Monoclinic Ti3CoSi3Ge from first principles

This crystal was derived from Ti3VSi3Ge (Pm; itself made from TiSi by substitution) by replacing V by Co.

VASP relaxed the cell in PBE, with PBE PAW potentials (Si, Ti_sv, Co, Ge_d), a 500 eV cutoff, Gaussian smearing of 0.1 eV. A copy was also relaxed with the machine-learned potential PET-OMat-S.

Computing times, on virtual CPUs of a shared server
Method | k-points | One run
PBE (VASP) | 8×10×6 | not given
r2SCAN (GPAW) | 8×10×6 | 8.6 min on 8 CPUs
PET-OMat-S | n/a | under 1 s on 1 CPU
One run is the wall time to compute the 8-atom cell from scratch, at fixed geometry with those k-points, plus any analysis of its bands, orbitals and charges, which differs between methods.

The density of states is a broadened average over interpolated bands, and can be 20% or more from the value at the Fermi level itself. The properties listed below are for a state with no moment on Co.

data_Ti3CoSi3Ge
_symmetry_space_group_name_H-M 'Pm'
_symmetry_Int_Tables_number 6
_cell_length_a 4.959
_cell_length_b 3.683
_cell_length_c 6.772
_cell_angle_alpha 90
_cell_angle_beta 110.29
_cell_angle_gamma 90
loop_
_atom_site_label
_atom_site_fract_x
_atom_site_fract_y
_atom_site_fract_z
Si1 0.5145 0 0.2296
Si2 0.5231 0 0.6823
Si3 0.8537 0.5 0.7848
Ti1 0.9905 0 0.5781
Ti2 0.4037 0.5 0.9299
Ti3 0.9637 0 0.0579
Co1 0.4444 0.5 0.4341
Ge1 0.9004 0.5 0.3033

At 0 K, PET-OMat-S finds no imaginary vibration in a supercell of 64 atoms.

Property | Method and value
Formation energy (eV/atom) | PBE gives −0.507, PET-OMat-S gives −0.510
Volume per atom (Å³) | PBE gives 14.50, PET-OMat-S gives 14.50
Bulk modulus (GPa) | PET-OMat-S gives 140
Density of states at E_F (states/eV per atom) | PBE gives 0.61

It has no band gap in PBE, and the states at the Fermi level are mainly Ti d and Co d.